Relaxed structures: HfZr3O8

Biaxial strain was applied to HfZr3O8 in the (100) plane. Positive strain is tensile. Indices refer to the conventional cell of the ordered crystal (Pmm2). On the tetragonal axes of the simpler crystal in which Zr and Hf aren't told apart, (100) is of the type {100}. The atoms and the rest of the lattice relaxed, so that the only stress is the imposed one.

HfZr3O8 (Pmm2), -1.6% biaxial strain in the (100) plane, relaxed in PBE:
{"group": "Pmm2", "cell": {"a": 3.664, "b": 7.117, "c": 5.194}, "sites": [["Hf", "1d", 0.5, 0.5, 0.4964], ["O", "1a", 0, 0, 0.3027], ["O", "1a", 0, 0, 0.8005], ["O", "1b", 0, 0.5, 0.304], ["O", "1b", 0, 0.5, 0.7993], ["O", "2h", 0.5, 0.2508, 0.6993], ["O", "2h", 0.5, 0.2518, 0.1977], ["Zr", "1c", 0.5, 0, 0.4989], ["Zr", "2g", 0, 0.2505, 0.002]]}

HfZr3O8 (Pmm2), -0.8% biaxial strain in the (100) plane, relaxed in PBE:
{"group": "Pmm2", "cell": {"a": 3.64, "b": 7.175, "c": 5.236}, "sites": [["Hf", "1d", 0.5, 0.5, 0.4975], ["O", "1a", 0, 0, 0.305], ["O", "1a", 0, 0, 0.8042], ["O", "1b", 0, 0.5, 0.3059], ["O", "1b", 0, 0.5, 0.8027], ["O", "2h", 0.5, 0.2508, 0.6957], ["O", "2h", 0.5, 0.2518, 0.1956], ["Zr", "1c", 0.5, 0, 0.4999], ["Zr", "2g", 0, 0.2505, 0.0011]]}

HfZr3O8 (Pmm2), +0.8% biaxial strain in the (100) plane, relaxed in PBE:
{"group": "Pmm2", "cell": {"a": 3.595, "b": 7.291, "c": 5.32}, "sites": [["Hf", "1d", 0.5, 0.5, 0.5005], ["O", "1a", 0, 0, 0.3098], ["O", "1a", 0, 0, 0.8107], ["O", "1b", 0, 0.5, 0.3101], ["O", "1b", 0, 0.5, 0.8085], ["O", "2h", 0.5, 0.2509, 0.6894], ["O", "2h", 0.5, 0.2515, 0.1909], ["Zr", "1c", 0.5, 0, 0.5024], ["Zr", "2g", 0, 0.2506, 0.9987]]}

HfZr3O8 (Pmm2), +1.6% biaxial strain in the (100) plane, relaxed in PBE:
{"group": "Pmm2", "cell": {"a": 3.572, "b": 7.349, "c": 5.363}, "sites": [["Hf", "1d", 0.5, 0.5, 0.5024], ["O", "1a", 0, 0, 0.3126], ["O", "1a", 0, 0, 0.8135], ["O", "1b", 0, 0.5, 0.3125], ["O", "1b", 0, 0.5, 0.8111], ["O", "2h", 0.5, 0.2509, 0.6865], ["O", "2h", 0.5, 0.2513, 0.1882], ["Zr", "1c", 0.5, 0, 0.5041], ["Zr", "2g", 0, 0.2506, 0.9971]]}

HfZr3O8 (Pmm2), +1.6% biaxial strain in the (100) plane, other dimensions held, relaxed in PBE:
{"group": "Pmm2", "cell": {"a": 3.617, "b": 7.349, "c": 5.363}, "sites": [["Hf", "1d", 0.5, 0.5, 0.5007], ["O", "1a", 0, 0, 0.3147], ["O", "1a", 0, 0, 0.8151], ["O", "1b", 0, 0.5, 0.3144], ["O", "1b", 0, 0.5, 0.8125], ["O", "2h", 0.5, 0.251, 0.6851], ["O", "2h", 0.5, 0.2517, 0.1863], ["Zr", "1c", 0.5, 0, 0.503], ["Zr", "2g", 0, 0.2507, 0.9983]]}
